Monoclinic Hf2TiSnS4Se4 from first principles

This crystal was derived from HfSnS2Se2 (Pm; itself made from SnS2 by substitution) by replacing 50% of the Sn by Ti in an ordered pattern.

Structure relaxed by PBE+D3(BJ) in the program VASP.

Computing times, on virtual CPUs of a shared server
Method | k-points | One run
PBE+D3(BJ) (VASP) | 6×6×6 | 3.6 min on 8 CPUs
One run is the wall time to compute the 12-atom cell from scratch, at fixed geometry with those k-points, plus any analysis of its bands, orbitals and charges, which differs between methods.

The density of states is a broadened average over interpolated bands, and can be 20% or more from the value at the Fermi level itself. The formation energy's elemental references include the S8 molecule.

The crystal is monoclinic (Cm). Its primitive cell in POSCAR format:
Hf2TiSnS4Se4
1.0
-5.9078 3.6607 -0.0034
5.9078 3.6607 0.0034
-0.0014 -3.6607 -6.3011
S Se Ti Sn Hf
4 4 1 1 2
Direct
0.7923 0.5341 0.3264
0.2879 0.0382 0.3261
0.7917 0.55 0.8453
0.2953 0.0536 0.8453
0.6811 0.9437 0.1735
0.2298 0.4924 0.1735
0.2148 0.461 0.6757
0.686 0.9564 0.6425
0.5093 0.4797 0.989
0.982 0.0207 0.0027
0.5148 0.485 0.5
0.0149 0.9852 0.5

Formation energy (eV/atom): PBE+D3(BJ) gives −1.132
Volume per atom (Å³): PBE+D3(BJ) gives 22.71
Density of states within 0.4 eV of E_F (states/eV per atom): PBE+D3(BJ) gives 0.17

It has no band gap in PBE+D3(BJ).

Its PBE+D3(BJ) energy of mixing from HfSnS2Se2 and HfTiS2Se2 in the Pm structure is +17 meV/atom.